SrAuSn2Si (I4mm)

SrAuSn2Si was modelled from BaPtSn3 (I4mm) by replacing 33.3% of the Sn by Si in an ordered pattern, then replacing Ba by Sr, then replacing Pt by Au.

r2SCAN: meta-GGA DFT (our DFT code), gave the structure
HSE06: hybrid DFT (our DFT code), relaxed for itself
PBEsol: plane-wave DFT (our DFT code), relaxed for itself
PET-OMat-S: machine-learned potential, relaxed for itself

Computing times, on virtual CPUs of a shared AMD EPYC server
Method | k-points | One run
r2SCAN (our DFT code) | 9×9×9 | 62 s on 1 CPU
r2SCAN (VASP) | 9×9×9 | not given
PBEsol (our DFT code) | 9×9×9 | 38 s on 1 CPU
r2SCAN+rVV10 (our DFT code) | 9×9×9 | 41 s on 1 CPU
MS1 (VASP) | 9×9×9 | not given
HSE06 (our DFT code) | 7×7×7 | 65 s on 4 CPUs
HSE12s (our DFT code) | 7×7×7 | 67 s on 4 CPUs
PET-OMat-S | n/a | under 1 s on 1 CPU
One run is the wall time to compute the 5-atom cell from scratch, at fixed geometry with those k-points, plus any analysis of its bands, orbitals and charges, which differs between methods.

HSE06 tends to make a metal's bands too wide and its moments too large, so a GGA is often nearer to measurement. The density of states is a broadened average over interpolated bands, and can be 20% or more from the value at the Fermi level itself.

The crystal is tetragonal, I4mm (No. 107), with a = 4.770 Å, c = 10.792 Å. Its sites are Si 2a (0, 0, 0.4029); Sn 4b (0, 1/2, 0.2657); Sr 2a (0, 0, 0.0106); Au 2a (0, 0, 0.6263).

At 0 K, r2SCAN finds no imaginary vibration at the zone centre.

Property | Method and value
Formation energy (eV/atom) | r2SCAN gives −0.410, HSE06 gives −0.379, PBEsol gives −0.457, PET-OMat-S gives −0.412
Volume per atom (Å³) | r2SCAN gives 24.55, HSE06 gives 24.59, PBEsol gives 24.02, PET-OMat-S gives 25.40
Bulk modulus (GPa) | HSE06 gives 66, PBEsol gives 69, PET-OMat-S gives 57
Density of states at E_F (states/eV per atom) | r2SCAN gives 0.22, HSE06 gives 0.21, PBEsol gives 0.25
Shear modulus (GPa) | PBEsol gives 24, PET-OMat-S gives 15
Debye temperature from elasticity (K) | PBEsol gives 208, PET-OMat-S gives 167
Highest phonon at Γ (cm⁻¹) | r2SCAN gives 335, HSE06 gives 327, PBEsol gives 339, PET-OMat-S gives 326

It has no band gap in r2SCAN. It has none in HSE06 or HSE12s either.